Relaxed structures: ZrIn2Ga

Films of ZrIn2Ga with (100) faces were cut to different thicknesses. Each has the bulk's composition, and bare surfaces. Indices refer to the conventional cell of the ordered crystal (I4/mmm). On the tetragonal axes of the simpler crystal in which Ga and Zr aren't told apart, (100) is of the type {110}. The in-plane lattice was held at the bulk's, and all atoms relaxed.

The (100) surface of ZrIn2Ga (I4/mmm), 4.1 Å film, relaxed in r2SCAN:
8
Lattice="4.1062 0 0 0 9.7861 0 0 0 15.0391" pbc="T T F"
In 0 2.504 6.431
In 0 7.282 6.431
Ga 2.053 0 6.667
Zr 2.053 4.893 6.66
Zr 0 0 8.379
Ga 0 4.893 8.372
In 2.053 2.389 8.608
In 2.053 7.397 8.608

The (100) surface of ZrIn2Ga (I4/mmm), 4.1 Å film, relaxed in PBEsol:
8
Lattice="4.0782 0 0 0 9.6711 0 0 0 15.0391" pbc="T T F"
In 0 2.477 6.427
In 0 7.194 6.427
Ga 2.039 0 6.65
Zr 2.039 4.836 6.671
Zr 0 0 8.368
Ga 0 4.836 8.389
In 2.039 2.358 8.613
In 2.039 7.313 8.613

The (100) surface of ZrIn2Ga (I4/mmm), 6.1 Å film, relaxed in r2SCAN:
12
Lattice="4.1062 0 0 0 9.7861 0 0 0 17.0782" pbc="T T F"
In 0 2.532 6.359
In 0 7.254 6.359
Ga 2.053 0 6.66
Zr 2.053 4.893 6.684
Zr 0 0 8.539
In 2.053 2.375 8.539
Ga 0 4.893 8.539
In 2.053 7.411 8.539
Ga 2.053 0 10.418
Zr 2.053 4.893 10.394
In 0 2.532 10.72
In 0 7.254 10.72

The (100) surface of ZrIn2Ga (I4/mmm), 6.1 Å film, relaxed in PBEsol:
12
Lattice="4.0782 0 0 0 9.6711 0 0 0 17.0782" pbc="T T F"
In 0 2.504 6.355
In 0 7.167 6.355
Ga 2.039 0 6.659
Zr 2.039 4.836 6.68
Zr 0 0 8.539
In 2.039 2.362 8.539
Ga 0 4.836 8.539
In 2.039 7.309 8.539
Ga 2.039 0 10.419
Zr 2.039 4.836 10.398
In 0 2.504 10.723
In 0 7.167 10.723

The (100) surface of ZrIn2Ga (I4/mmm), 8.2 Å film, relaxed in r2SCAN:
16
Lattice="4.1062 0 0 0 9.7861 0 0 0 19.1173" pbc="T T F"
In 0 2.528 6.282
In 0 7.258 6.282
Ga 2.053 0 6.607
Zr 2.053 4.893 6.614
In 2.053 2.428 8.472
Ga 0 4.893 8.547
In 2.053 7.358 8.472
Zr 0 0 8.588
Zr 2.053 4.893 10.53
Ga 2.053 0 10.57
In 0 2.465 10.645
In 0 7.322 10.645
Zr 0 0 12.503
Ga 0 4.893 12.51
In 2.053 2.365 12.835
In 2.053 7.421 12.835

The (100) surface of ZrIn2Ga (I4/mmm), 8.2 Å film, relaxed in PBEsol:
16
Lattice="4.0782 0 0 0 9.6711 0 0 0 19.1173" pbc="T T F"
In 0 2.503 6.298
In 0 7.168 6.298
Ga 2.039 0 6.613
Zr 2.039 4.836 6.63
In 2.039 2.401 8.484
In 2.039 7.27 8.484
Zr 0 0 8.592
Ga 0 4.836 8.551
Zr 2.039 4.836 10.525
Ga 2.039 0 10.566
In 0 2.435 10.633
In 0 7.236 10.633
Zr 0 0 12.487
Ga 0 4.836 12.505
In 2.039 2.333 12.819
In 2.039 7.338 12.819
